Crystal record: Ta3VCr2Co2 (I4mm)

Ta3VCr2Co2 was derived from Ta2CrRu (P4/mmm) by replacing Ru by Co, then replacing 25% of the Ta by V in an ordered pattern.

Method
Our DFT code relaxed the cell in r2SCAN, with our DFT code's soft PAW datasets, plane waves to 500 eV, Gaussian smearing of 0.1 eV. That geometry also served for the hybrid HSE06 (our DFT code). A copy was also relaxed with PBEsol (our DFT code) and the machine-learned potential PET-OMat-S.

Computing times, on virtual CPUs of a shared AMD EPYC server
Method | k-points | One run
r2SCAN (our DFT code) | 9×9×9 | 84 s on 1 CPU
r2SCAN (VASP) | 9×9×9 | not given
PBEsol (our DFT code) | 9×9×9 | 56 s on 1 CPU
r2SCAN (our DFT code, second run) | 9×9×9 | 58 s on 1 CPU
HSE06 (our DFT code) | 7×7×7 | 78 s on 6 CPUs
HSEsol (our DFT code) | 7×7×7 | 73 s on 6 CPUs
RPA@PBEsol (VASP) | n/a | not given
PET-OMat-S | n/a | under 1 s on 1 CPU
PBEsol+DMFT (w2dynamics) | 10×10×10 | not given
One run is the wall time to compute the 8-atom cell from scratch, at fixed geometry with those k-points, plus any analysis of its bands, orbitals and charges, which differs between methods. The RPA's time for a cell covers about twenty starts of its program, on the primitive cell and several k-meshes, which count as one run. DMFT's k-points and times are for primitive cells, which can have fewer atoms, and one run covers its bands and all the iterations of its loop.

The properties listed below are for a state with no moment on Co or Cr. HSE06 tends to make a metal's bands too wide and its moments too large, so a GGA is often nearer to measurement. The density of states is a broadened average over interpolated bands, and can be 20% or more from the value at the Fermi level itself.

Properties
Property | r2SCAN | HSE06 | PBEsol | PET-OMat-S
Formation energy (eV/atom) | 0.017 | n/a | −0.096 | −0.100
Volume per atom (Å³) | 13.72 | n/a | 13.49 | 14.01
Bulk modulus (GPa) | n/a | n/a | 241 | 207
Density of states within 0.4 eV of E_F (states/eV per atom) | 0.90 | 0.61 | 0.98 | n/a
Shear modulus (GPa) | n/a | n/a | 69 | 68
Debye temperature from elasticity (K) | n/a | n/a | 330 | 330

It has no band gap in r2SCAN. It has none in HSE06 or HSEsol either. Dynamical mean-field theory (PBEsol+DMFT in w2dynamics; U = 7.3 eV and J = 0.88 eV on Co d; U = 4.5 eV and J = 0.7 eV on Cr d; U = 4.9 eV and J = 0.64 eV on V d) describes the paramagnet at 600 K. Such results depend on U and J. The paramagnet is a Fermi liquid. It has a mass enhancement of 1.4 and no large unscreened d moment.

Stability
At 0 K, PET-OMat-S finds no imaginary vibration in a supercell of 64 atoms. Its r2SCAN energy of mixing from Ta2CrCo and V2CrCo in the P4/mmm structure is +43 meV/atom. The RPA's numerical error is about 5 meV per atom in a crystal with a clear gap and 15 in one without (40 in a magnetic metal), or at times three times that, so it doesn't resolve smaller differences. Its formation energies count from magnetic elements whose own energies can be 0.1 to 0.2 eV per atom off. Between two structures, the frozen 4f shell of Ta can add up to 5 meV per atom for each 1% by which their volumes differ. In RPA@PBEsol (VASP), at the r2SCAN geometry and so with some strain energy, this crystal's formation energy from the elements is −0.084 eV/atom, and its energy of mixing from Ta2CrCo and V2CrCo in the P4/mmm structure is 3.6 meV/atom.

Structure
The crystal is tetragonal, I4mm (No. 107), with a = 4.297 Å, c = 11.888 Å. Its sites are Cr 4b (0, 1/2, 0.0037); Co 4b (0, 1/2, 0.2484); V 2a (0, 0, 0.1187); Ta 2a (0, 0, 0.6266), 2a (0, 0, 0.3726), 2a (0, 0, 0.8780).